Relaxed structures: SrTiO3

In SrTiO3, a fraction x of the Ti atoms was replaced by Zr. Every composition used one cell of 10 atoms with 2 of these sites, and the atoms and the lattice relaxed.

SrTiO3 (P21/m), relaxed in r2SCAN+D3(BJ)-ATM:
{"group": "P2_1/m", "cell": {"a": 5.787, "b": 3.866, "c": 7.783, "beta": 111.83}, "sites": [["O", "2e", 0.1956, 0.75, 0.6409], ["O", "2e", 0.2472, 0.25, 0.2147], ["O", "2e", 0.4394, 0.25, 0.8897], ["Sr", "2e", 0.0488, 0.75, 0.3042], ["Ti", "2e", 0.484, 0.75, 0.8386]]}

Sr2ZrTiO6 (Pm), relaxed in PBEsol:
{"group": "Pm", "cell": {"a": 5.864, "b": 3.849, "c": 8.164, "beta": 110.97}, "sites": [["O", "1a", 0.461, 0, 0.8823], ["O", "1a", 0.5526, 0, 0.3744], ["O", "1a", 0.9842, 0, 0.2268], ["O", "1b", 0.0372, 0.5, 0.7538], ["O", "1b", 0.4637, 0.5, 0.6494], ["O", "1b", 0.4977, 0.5, 0.1002], ["Sr", "1a", 0.7466, 0, 0.6884], ["Sr", "1b", 0.264, 0.5, 0.3317], ["Ti", "1b", 0.3554, 0.5, 0.8298], ["Zr", "1a", 0.6375, 0, 0.1633]]}

Sr2ZrTiO6 (Pm), relaxed in r2SCAN+D3(BJ)-ATM:
{"group": "Pm", "cell": {"a": 5.881, "b": 3.878, "c": 8.152, "beta": 111.15}, "sites": [["O", "1a", 0.2805, 0, 0.2451], ["O", "1a", 0.4013, 0, 0.8994], ["O", "1a", 0.8117, 0, 0.3495], ["O", "1b", 0.181, 0.5, 0.6248], ["O", "1b", 0.5726, 0.5, 0.1181], ["O", "1b", 0.7635, 0.5, 0.7786], ["Sr", "1a", 0.9344, 0, 0.6696], ["Sr", "1b", 0.056, 0.5, 0.308], ["Ti", "1a", 0.523, 0, 0.17], ["Zr", "1b", 0.476, 0.5, 0.8369]]}

SrZrO3 (P21/m), relaxed in r2SCAN:
{"group": "P2_1/m", "cell": {"a": 6.016, "b": 3.911, "c": 8.472, "beta": 110.58}, "sites": [["O", "2e", 0.1836, 0.75, 0.6336], ["O", "2e", 0.2546, 0.25, 0.2411], ["O", "2e", 0.4039, 0.25, 0.8917], ["Sr", "2e", 0.0604, 0.75, 0.3274], ["Zr", "2e", 0.4772, 0.75, 0.8299]]}

SrZrO3 (P21/m), relaxed in PBEsol:
{"group": "P2_1/m", "cell": {"a": 5.975, "b": 3.881, "c": 8.44, "beta": 110.62}, "sites": [["O", "2e", 0.1819, 0.75, 0.6329], ["O", "2e", 0.2551, 0.25, 0.2426], ["O", "2e", 0.4011, 0.25, 0.8917], ["Sr", "2e", 0.061, 0.75, 0.3282], ["Zr", "2e", 0.4769, 0.75, 0.8298]]}

SrZrO3 (P21/m), relaxed in r2SCAN+D3(BJ)-ATM:
{"group": "P2_1/m", "cell": {"a": 5.988, "b": 3.906, "c": 8.45, "beta": 110.68}, "sites": [["O", "2e", 0.1856, 0.75, 0.6326], ["O", "2e", 0.2496, 0.25, 0.2388], ["O", "2e", 0.4046, 0.25, 0.8912], ["Sr", "2e", 0.0582, 0.75, 0.3263], ["Zr", "2e", 0.4795, 0.75, 0.8301]]}
